Relaxed structures: LaI2

Sheets with different numbers of (001) layers were taken from layered LaI2, stacked as in the bulk. Each sheet stands free in vacuum, and its atoms and in-plane lattice relaxed.

A sheet of LaI2 (I4/mmm), 1 layer, relaxed in PBE+D3(BJ) (Quantum ESPRESSO):
3
Lattice="3.9056 0 0 0 3.9056 0 0 0 16.7622" pbc="T T F"
I 1.953 1.953 6.481
La 0 0 8.381
I 1.953 1.953 10.281

A sheet of LaI2 (I4/mmm), 2 layers, relaxed in PBE+D3(BJ) (Quantum ESPRESSO):
6
Lattice="3.9038 0 0 0 3.9038 0 0 0 23.615" pbc="T T F"
I 1.952 1.952 6.473
La 0 0 8.378
I 1.952 1.952 10.259
I 0 0 13.356
La 1.952 1.952 15.237
I 0 0 17.142

A sheet of LaI2 (I4/mmm), 3 layers, relaxed in PBE+D3(BJ) (Quantum ESPRESSO):
9
Lattice="3.9033 0 0 0 3.9033 0 0 0 30.4677" pbc="T T F"
I 1.952 1.952 6.467
La 0 0 8.371
I 1.952 1.952 10.253
I 0 0 13.349
La 1.952 1.952 15.234
I 0 0 17.118
I 1.952 1.952 20.215
La 0 0 22.097
I 1.952 1.952 24.001
